Crystal record: TaNb2V2 (Cmcm)

This crystal was modelled from Ta3Mo2 (I4/mmm) by replacing Mo by V, then replacing 66.7% of the Ta by Nb in an ordered pattern.

Method
PBEsol: plane-wave DFT, gave the structure
HSE06: hybrid DFT, relaxed for itself
PET-MAD-S 1.6: machine-learned potential, relaxed for itself

Computing times, on virtual CPUs of a shared AMD EPYC server
Method | k-points | One run
PBEsol | 8×8×8 | 79 s on 1 CPU
r2SCAN | 8×8×8 | 82 s on 1 CPU
HSE06 | 8×8×8 | 79 s on 16 CPUs
HSE12 | 8×8×8 | 1.6 min on 16 CPUs
PET-MAD-S 1.6 | n/a | under 1 s on 1 CPU
One run is the wall time to compute the 10-atom cell from scratch, at fixed geometry with those k-points, plus any analysis of its bands, orbitals and charges, which differs between methods.

PBEsol: This metal's shear constants change too much with the k-mesh or smearing to give. HSE06 tends to make a metal's bands too wide and its moments too large, so a GGA is often nearer to measurement. The density of states is a broadened average over interpolated bands, and can be 20% or more from the value at the Fermi level itself.

Structure
The crystal is orthorhombic (Cmcm). Its primitive cell in extended XYZ format, in Å:
10
Lattice="-3.1565 3.1565 0 -3.1389 -3.1389 0 1.5694 1.5694 7.9615" pbc="T T T"
V 0 0 6.382
V -3.148 0.009 6.402
V -1.578 1.578 1.58
V -1.569 -1.569 1.56
Nb 0 0 0.019
Nb -1.578 1.578 7.942
Nb -3.148 0.009 3.102
Nb -1.569 -1.569 4.859
Ta 0 0 3.104
Ta -1.578 1.578 4.858

Properties
Formation energy (eV/atom): PBEsol gives 0.048, HSE06 gives 0.039, PET-MAD-S 1.6 gives 0.015
Volume per atom (Å³): PBEsol gives 15.78, HSE06 gives 16.08, PET-MAD-S 1.6 gives 16.39
Bulk modulus (GPa): PBEsol gives 190, PET-MAD-S 1.6 gives 141
Density of states within 0.4 eV of E_F (states/eV per atom): PBEsol gives 1.51, HSE06 gives 1.11

It has no band gap in PBEsol, and the states at the Fermi level are mainly V d and Nb d. It has none in HSE06 or HSE12 either.

Stability
At 0 K, PBEsol finds no imaginary vibration at the zone centre, though HSE06 finds it unstable, with imaginary vibration at the zone centre (down to 49i cm⁻¹). In PBEsol it is unstable against its elements.